Relaxed structures: In6BiSbTe4

In In6BiSbTe4, every Bi atom was replaced by P or Nb. Each began in the structure of In6BiSbTe4, and the atoms and the lattice relaxed within its symmetry.

In6BiSbTe4 (C2/m), relaxed in HSEsol:
{"group": "C2/m", "cell": {"a": 22.388, "b": 4.32, "c": 7.506, "beta": 109.33}, "sites": [["Bi", "2a", 0, 0, 0], ["In", "4i", 0.0779, 0, 0.738], ["In", "4i", 0.0798, 0.5, 0.2523], ["In", "4i", 0.249, 0, 0.2442], ["Sb", "2d", 0, 0.5, 0.5], ["Te", "4i", 0.1656, 0.5, 0.9974], ["Te", "4i", 0.1668, 0, 0.5006]]}

In6BiSbTe4 (C2/m), relaxed in HSE06:
{"group": "C2/m", "cell": {"a": 22.655, "b": 4.374, "c": 7.597, "beta": 109.35}, "sites": [["Bi", "2a", 0, 0, 0], ["In", "4i", 0.0778, 0, 0.7376], ["In", "4i", 0.0797, 0.5, 0.2525], ["In", "4i", 0.249, 0, 0.2439], ["Sb", "2d", 0, 0.5, 0.5], ["Te", "4i", 0.1655, 0.5, 0.9974], ["Te", "4i", 0.1665, 0, 0.5002]]}

In6SbPTe4 (C2/m), relaxed in r2SCAN:
{"group": "C2/m", "cell": {"a": 22.4, "b": 4.266, "c": 7.452, "beta": 109.15}, "sites": [["In", "4i", 0.0697, 0.5, 0.218], ["In", "4i", 0.0735, 0, 0.7611], ["In", "4i", 0.248, 0.5, 0.7363], ["P", "2a", 0, 0, 0], ["Sb", "2d", 0, 0.5, 0.5], ["Te", "4i", 0.164, 0, 0.4959], ["Te", "4i", 0.1655, 0.5, 0.0004]]}

In6SbPTe4 (C2/m), relaxed in HSEsol:
{"group": "C2/m", "cell": {"a": 22.086, "b": 4.203, "c": 7.345, "beta": 109.14}, "sites": [["In", "4i", 0.0697, 0.5, 0.218], ["In", "4i", 0.0738, 0, 0.7613], ["In", "4i", 0.2479, 0.5, 0.7358], ["P", "2a", 0, 0, 0], ["Sb", "2d", 0, 0.5, 0.5], ["Te", "4i", 0.1635, 0, 0.4954], ["Te", "4i", 0.1659, 0.5, 0.0009]]}

In6SbPTe4 (C2/m), relaxed in HSE06:
{"group": "C2/m", "cell": {"a": 22.331, "b": 4.252, "c": 7.435, "beta": 109.16}, "sites": [["In", "4i", 0.0696, 0.5, 0.2175], ["In", "4i", 0.0734, 0, 0.7615], ["In", "4i", 0.248, 0.5, 0.7353], ["P", "2a", 0, 0, 0], ["Sb", "2d", 0, 0.5, 0.5], ["Te", "4i", 0.164, 0, 0.4961], ["Te", "4i", 0.1657, 0.5, 0.0005]]}

In6NbSbTe4 (C2/m), unstable to distortion according to a learned potential, relaxed in r2SCAN:
{"group": "C2/m", "cell": {"a": 24.469, "b": 4.422, "c": 6.531, "beta": 99.15}, "sites": [["In", "4i", 0.0757, 0, 0.4031], ["In", "4i", 0.0787, 0.5, 0.0382], ["In", "4i", 0.2398, 0, 0.173], ["Nb", "2a", 0, 0, 0], ["Sb", "2d", 0, 0.5, 0.5], ["Te", "4i", 0.1232, 0, 0.8305], ["Te", "4i", 0.1772, 0.5, 0.3739]]}

In6NbSbTe4 (C2/m), unstable to distortion according to a learned potential, relaxed in HSEsol:
{"group": "C2/m", "cell": {"a": 23.593, "b": 4.398, "c": 6.416, "beta": 98.3}, "sites": [["In", "4i", 0.0786, 0, 0.5229], ["In", "4i", 0.0793, 0.5, 0.8979], ["In", "4i", 0.2498, 0.5, 0.6823], ["Nb", "2d", 0, 0.5, 0.5], ["Sb", "2a", 0, 0, 0], ["Te", "4i", 0.1263, 0.5, 0.3258], ["Te", "4i", 0.1774, 0, 0.8604]]}

In6NbSbTe4 (C2/m), unstable to distortion according to a learned potential, relaxed in HSE06:
{"group": "C2/m", "cell": {"a": 23.998, "b": 4.463, "c": 6.495, "beta": 98.41}, "sites": [["In", "4i", 0.078, 0, 0.5246], ["In", "4i", 0.0784, 0.5, 0.9004], ["In", "4i", 0.2476, 0.5, 0.6838], ["Nb", "2d", 0, 0.5, 0.5], ["Sb", "2a", 0, 0, 0], ["Te", "4i", 0.1243, 0.5, 0.3279], ["Te", "4i", 0.1756, 0, 0.8613]]}
